Magnetic moments of TiFeRuO5 (P-1)

The starting structure is that of PbBiVO5 (P-1), with V replaced by Fe, Pb replaced by Ti, and Bi replaced by Ru.

Method
VASP relaxed the atoms and the lattice in PBE+U, with PBE PAW potentials (O, Ti_pv, Fe_pv, Ru_pv), a 520 eV cutoff, Gaussian smearing of 0.05 eV, U = 5.3 eV on Fe d and 5×3×5 k-points along the computed cell's own vectors. r2SCAN was run once at that geometry, with no U, from the same starting spins. The spins are collinear and spin–orbit coupling is left out, so no moment has an orbital part. An atom's moment is the part within a sphere round it, so the atoms' moments needn't add up to the cell's. In a test, such moments on V to Ni lay typically 0.2 to 0.4 μB from measured ordered moments. In a test, a search of spin orders like the one below ended with antiparallel spins for three in four known antiferromagnets, and with parallel ones for seven in eight ferromagnets.

Computing times, on virtual CPUs of a shared Intel Xeon server
Method | k-points | Work | Runs | Total CPU time
PBE+U (VASP) | 5×3×5 | 1 cell of 16 atoms, relaxed | 16 | 12 h
r2SCAN (VASP) | 5×3×5 | 1 cell of 16 atoms, fixed geometry | 1 | 63 min
A total includes any relaxation, mostly from another method's geometry, and further runs for band edges, spin states, other properties or references, whose cells and meshes can differ.

The atoms moved far, or the cell changed much in shape, as it relaxed. So its bonds may not be those of the starting structure. In a metal, r2SCAN tends to overstate moments. The PBE+U formation energy is against the pure elements, each relaxed by the same method but with no U on Fe. It includes the fitted corrections of Wang et al. (2021) that the Materials Project uses: −0.687 eV for each O and −2.256 eV for each Fe. In a test on known compounds, such values lay typically 0.05 eV per atom from measured enthalpies, and over 0.18 in one case of ten. It doesn't show whether the crystal is stable against other compounds.

Results
Property | Method and value
Net spin moment of the 16-atom cell | PBE+U gives 4.00 μB, r2SCAN gives 5.26 μB
Formation energy | PBE+U gives −2.080 eV/atom
Volume | PBE+U gives 11.36 Å³ per atom

In PBE+U the state given has antiparallel spins that don't cancel, and no gap or one of under 0.1 eV. Its spins started with sizes of 5 μB on Fe and 2 μB on Ru. The crystal was first relaxed from a start with parallel spins, and two other patterns of signs were then tried at that geometry. The lower lay 33 meV per atom of Fe or Ru below the first state, so it was relaxed in its turn and is the one given. The first had parallel spins, with a net moment of 12.00 μB for this cell. An order that wasn't tried may lie lower. The relaxation kept the symmetry of the atoms and their starting spins. Any distortions of under 0.02 Å were then averaged out. r2SCAN reached another spin state than PBE+U did.

Structure
The crystal is triclinic, P-1 (No. 2), with a = 5.127 Å, b = 5.481 Å, c = 7.215 Å, α = 76.3°, β = 83.5°, γ = 67.3°. These and the sites are of the conventional cell, and the computed one has 16 atoms.

Element | Site | Position | Spin moment in PBE+U (μB) | Spin moment in r2SCAN (μB)
O | 2i | 0.1338, 0.2100, 0.9869 | −0.08 | −0.07
O | 2i | 0.5478, 0.2909, 0.1106 | −0.04 | 0.03
O | 2i | 0.2672, 0.6993, 0.2738 | −0.09 | −0.02
O | 2i | 0.3188, 0.1728, 0.6451 | 0.00 | 0.10
O | 2i | 0.1001, 0.7075, 0.6792 | −0.03 | 0.03
Ti | 2i | 0.6344, 0.6118, 0.1662 | −0.02 | 0.00
Fe | 2i | 0.2980, 0.2770, 0.3596 | 3.69 | 3.75
Ru | 2i | 0.9215, 0.0060, 0.1845 | −1.43 | −1.27